Relaxed structures: TaNbRu6

Biaxial strain was applied to TaNbRu6 in the (100) plane. Positive strain is tensile. The atoms and the rest of the lattice relaxed, so that the only stress is the imposed one.

TaNbRu6 (P4/mmm), -1.5% biaxial strain in the (100) plane, relaxed in PBEsol (VASP):
{"group": "Pmmm", "cell": {"a": 3.801, "b": 3.922, "c": 7.563}, "sites": [["Nb", "1c", 0, 0, 0.5], ["Ru", "1f", 0.5, 0.5, 0], ["Ru", "1h", 0.5, 0.5, 0.5], ["Ru", "2r", 0, 0.5, 0.2501], ["Ru", "2s", 0.5, 0, 0.2501], ["Ta", "1a", 0, 0, 0]]}

TaNbRu6 (P4/mmm), -0.75% biaxial strain in the (100) plane, relaxed in PBEsol (VASP):
{"group": "Pmmm", "cell": {"a": 3.83, "b": 3.891, "c": 7.621}, "sites": [["Nb", "1c", 0, 0, 0.5], ["Ru", "1f", 0.5, 0.5, 0], ["Ru", "1h", 0.5, 0.5, 0.5], ["Ru", "2r", 0, 0.5, 0.2501], ["Ru", "2s", 0.5, 0, 0.2501], ["Ta", "1a", 0, 0, 0]]}

TaNbRu6 (P4/mmm), +0.75% biaxial strain in the (100) plane, relaxed in PBEsol (VASP):
{"group": "Pmmm", "cell": {"a": 3.825, "b": 3.888, "c": 7.736}, "sites": [["Nb", "1c", 0, 0, 0.5], ["Ru", "1f", 0.5, 0.5, 0], ["Ru", "1h", 0.5, 0.5, 0.5], ["Ru", "2r", 0, 0.5, 0.25], ["Ru", "2s", 0.5, 0, 0.25], ["Ta", "1a", 0, 0, 0]]}

TaNbRu6 (P4/mmm), +1.5% biaxial strain in the (100) plane, relaxed in PBEsol (VASP):
{"group": "Pmmm", "cell": {"a": 3.791, "b": 3.917, "c": 7.794}, "sites": [["Nb", "1c", 0, 0, 0.5], ["Ru", "1f", 0.5, 0.5, 0], ["Ru", "1h", 0.5, 0.5, 0.5], ["Ru", "2r", 0, 0.5, 0.25], ["Ru", "2s", 0.5, 0, 0.2499], ["Ta", "1a", 0, 0, 0]]}

TaNbRu6 (P4/mmm), +1.5% biaxial strain in the (100) plane, other dimensions held, relaxed in PBEsol (VASP):
{"group": "Pmmm", "cell": {"a": 3.859, "b": 3.917, "c": 7.794}, "sites": [["Nb", "1c", 0, 0, 0.5], ["Ru", "1f", 0.5, 0.5, 0], ["Ru", "1h", 0.5, 0.5, 0.5], ["Ru", "2r", 0, 0.5, 0.2499], ["Ru", "2s", 0.5, 0, 0.2499], ["Ta", "1a", 0, 0, 0]]}
